Relaxed structures: CaZrFe4

In CaZrFe4, every Zr atom was replaced by Sc, Ti, Hf or Ta. Each began in the structure of CaZrFe4, and the atoms and the lattice relaxed within its symmetry.

CaTiFe4 (F-43m), held on the lattice of CaZrFe4, spin-polarized, relaxed in PBEsol (GPAW) (doubtful):
{"group": "F-43m", "cell": {"a": 7.003}, "sites": [["Ca", "4b", 0, 0, 0.5], ["Fe", "16e", 0.1245, 0.1245, 0.1245], ["Ti", "4d", 0.25, 0.25, 0.75]]}
